Relaxed structures: Bi2SeTe2

The crystal structure of Bi2SeTe2 was changed from Cm to R3m or R-3m. The composition was held, and the atoms and the lattice relaxed within each structure's symmetry.

Bi2SeTe2 (Cm), unstable to distortion according to a learned potential, relaxed in r2SCAN+D3(BJ) (VASP):
{"group": "Cm", "cell": {"a": 15.531, "b": 4.23, "c": 9.975, "beta": 94.49}, "sites": [["Bi", "2a", 0.0187, 0, 0.7857], ["Bi", "2a", 0.2385, 0, 0.207], ["Bi", "2a", 0.2658, 0.5, 0.8024], ["Bi", "2a", 0.479, 0.5, 0.2212], ["Se", "2a", 0.0658, 0.5, 0.3547], ["Se", "2a", 0.3317, 0.5, 0.3584], ["Te", "2a", 0.1379, 0.5, 0.0068], ["Te", "2a", 0.1703, 0, 0.627], ["Te", "2a", 0.3673, 0, 0.0081], ["Te", "2a", 0.4251, 0, 0.6286]]}

Bi2SeTe2 (R3m), relaxed in r2SCAN+D3(BJ) (VASP):
{"group": "R3m", "cell": {"a": 4.316, "c": 30.455}, "sites": [["Bi", "3a", 0, 0, 0.4001], ["Bi", "3a", 0, 0, 0.5968], ["Se", "3a", 0, 0, 0.2152], ["Te", "3a", 0, 0, 0.7906], ["Te", "3a", 0, 0, 0.9973]]}

Bi2SeTe2 (R-3m), relaxed in r2SCAN+D3(BJ) (VASP):
{"group": "R-3m", "cell": {"a": 4.303, "c": 30.815}, "sites": [["Bi", "6c", 0, 0, 0.1067], ["Se", "3b", 0, 0, 0.5], ["Te", "6c", 0, 0, 0.2836]]}
